Relaxed structures: PbZnTe2

In PbZnTe2, every Te atom was replaced by S or Se. Each began in the structure of PbZnTe2, and the atoms and the lattice relaxed within its symmetry.

PbZnTe2 (I-42d), unstable to distortion according to a learned potential, relaxed in PBEsol (VASP):
{"group": "I-42d", "cell": {"a": 6.892, "c": 12.025}, "sites": [["Pb", "4b", 0, 0, 0.5], ["Te", "8d", 0.1905, 0.75, 0.125], ["Zn", "4a", 0, 0, 0]]}

PbZnTe2 (I-42d), unstable to distortion according to a learned potential, relaxed in optPBE-vdW (VASP):
{"group": "I-42d", "cell": {"a": 7.016, "c": 12.415}, "sites": [["Pb", "4b", 0, 0, 0.5], ["Te", "8d", 0.1919, 0.75, 0.125], ["Zn", "4a", 0, 0, 0]]}

PbZnTe2 (I-42d), unstable to distortion according to a learned potential, relaxed in HSE06 (VASP):
{"group": "I-42d", "cell": {"a": 6.909, "c": 12.469}, "sites": [["Pb", "4b", 0, 0, 0.5], ["Te", "8d", 0.1916, 0.75, 0.125], ["Zn", "4a", 0, 0, 0]]}

PbZnS2 (I-42d), unstable to distortion according to a learned potential, relaxed in PBEsol (VASP):
{"group": "I-42d", "cell": {"a": 6.734, "c": 7.943}, "sites": [["Pb", "4b", 0, 0, 0.5], ["S", "8d", 0.1856, 0.75, 0.125], ["Zn", "4a", 0, 0, 0]]}

PbZnS2 (I-42d), unstable to distortion according to a learned potential, relaxed in optPBE-vdW (VASP):
{"group": "I-42d", "cell": {"a": 6.789, "c": 8.545}, "sites": [["Pb", "4b", 0, 0, 0.5], ["S", "8d", 0.1863, 0.75, 0.125], ["Zn", "4a", 0, 0, 0]]}

PbZnS2 (I-42d), unstable to distortion according to a learned potential, relaxed in HSE06 (VASP):
{"group": "I-42d", "cell": {"a": 6.641, "c": 8.9}, "sites": [["Pb", "4b", 0, 0, 0.5], ["S", "8d", 0.187, 0.75, 0.125], ["Zn", "4a", 0, 0, 0]]}

PbZnSe2 (I-42d), unstable to distortion according to a learned potential, relaxed in r2SCAN (VASP):
{"group": "I-42d", "cell": {"a": 6.967, "c": 8.991}, "sites": [["Pb", "4b", 0, 0, 0.5], ["Se", "8d", 0.189, 0.75, 0.125], ["Zn", "4a", 0, 0, 0]]}

PbZnSe2 (I-42d), unstable to distortion according to a learned potential, relaxed in optPBE-vdW (VASP):
{"group": "I-42d", "cell": {"a": 7.06, "c": 9.14}, "sites": [["Pb", "4b", 0, 0, 0.5], ["Se", "8d", 0.1912, 0.75, 0.125], ["Zn", "4a", 0, 0, 0]]}
